Relaxed structures: Zr3Ir4

In Zr3Ir4, one Ir atom in 16 (14-fold site) was replaced by Pd or Pt. All runs used one cell of 28 atoms, in which the atoms and the lattice relaxed.

Zr3Ir4 (R-3), relaxed in BEEF-vdW (VASP):
{"group": "R-3", "cell": {"a": 12.366, "c": 5.619}, "sites": [["Ir", "3a", 0, 0, 0], ["Ir", "3b", 0, 0, 0.5], ["Ir", "18f", 0.0432, 0.2525, 0.7171], ["Zr", "18f", 0.0397, 0.2183, 0.2261]]}

Pd substituting for Ir (14-fold site) in Zr3Ir4 (R-3), 1 in 16, relaxed in r2SCAN (VASP):
{"group": "R-3", "cell": {"a": 12.305, "c": 11.154}, "sites": [["Ir", "3a", 0, 0, 0], ["Ir", "6c", 0, 0, 0.2503], ["Ir", "18f", 0.0418, 0.251, 0.3918], ["Ir", "18f", 0.0429, 0.2524, 0.89], ["Pd", "3b", 0, 0, 0.5], ["Zr", "18f", 0.0393, 0.2211, 0.6394], ["Zr", "18f", 0.0399, 0.2178, 0.1372]]}

Pd substituting for Ir (14-fold site) in Zr3Ir4 (R-3), 1 in 16, relaxed in PBEsol (VASP):
{"group": "R-3", "cell": {"a": 12.212, "c": 11.077}, "sites": [["Ir", "3a", 0, 0, 0], ["Ir", "6c", 0, 0, 0.2507], ["Ir", "18f", 0.0434, 0.252, 0.393], ["Ir", "18f", 0.0445, 0.2535, 0.8915], ["Pd", "3b", 0, 0, 0.5], ["Zr", "18f", 0.0403, 0.2214, 0.6401], ["Zr", "18f", 0.0409, 0.2182, 0.1381]]}

Pd substituting for Ir (14-fold site) in Zr3Ir4 (R-3), 1 in 16, relaxed in BEEF-vdW (VASP):
{"group": "R-3", "cell": {"a": 12.375, "c": 11.247}, "sites": [["Ir", "3a", 0, 0, 0], ["Ir", "6c", 0, 0, 0.2504], ["Ir", "18f", 0.0431, 0.2517, 0.394], ["Ir", "18f", 0.0444, 0.2536, 0.8924], ["Pd", "3b", 0, 0, 0.5], ["Zr", "18f", 0.0404, 0.2221, 0.6414], ["Zr", "18f", 0.041, 0.2183, 0.1388]]}

Pt substituting for Ir (14-fold site) in Zr3Ir4 (R-3), 1 in 16, relaxed in r2SCAN (VASP):
{"group": "R-3", "cell": {"a": 12.308, "c": 11.153}, "sites": [["Ir", "3a", 0, 0, 0], ["Ir", "6c", 0, 0, 0.2503], ["Ir", "18f", 0.0417, 0.2517, 0.3906], ["Ir", "18f", 0.0426, 0.2521, 0.8896], ["Pt", "3b", 0, 0, 0.5], ["Zr", "18f", 0.039, 0.2202, 0.6381], ["Zr", "18f", 0.0396, 0.2177, 0.1363]]}

Pt substituting for Ir (14-fold site) in Zr3Ir4 (R-3), 1 in 16, relaxed in PBEsol (VASP):
{"group": "R-3", "cell": {"a": 12.214, "c": 11.079}, "sites": [["Ir", "3a", 0, 0, 0], ["Ir", "6c", 0, 0, 0.2504], ["Ir", "18f", 0.0434, 0.2527, 0.392], ["Ir", "18f", 0.0445, 0.2534, 0.8913], ["Pt", "3b", 0, 0, 0.5], ["Zr", "18f", 0.0402, 0.2206, 0.6391], ["Zr", "18f", 0.0406, 0.2181, 0.1374]]}

Pt substituting for Ir (14-fold site) in Zr3Ir4 (R-3), 1 in 16, relaxed in BEEF-vdW (VASP):
{"group": "R-3", "cell": {"a": 12.378, "c": 11.245}, "sites": [["Ir", "3a", 0, 0, 0], ["Ir", "6c", 0, 0, 0.2503], ["Ir", "18f", 0.0431, 0.2525, 0.3928], ["Ir", "18f", 0.0441, 0.2532, 0.8919], ["Pt", "3b", 0, 0, 0.5], ["Zr", "18f", 0.0401, 0.221, 0.6399], ["Zr", "18f", 0.0406, 0.2183, 0.138]]}
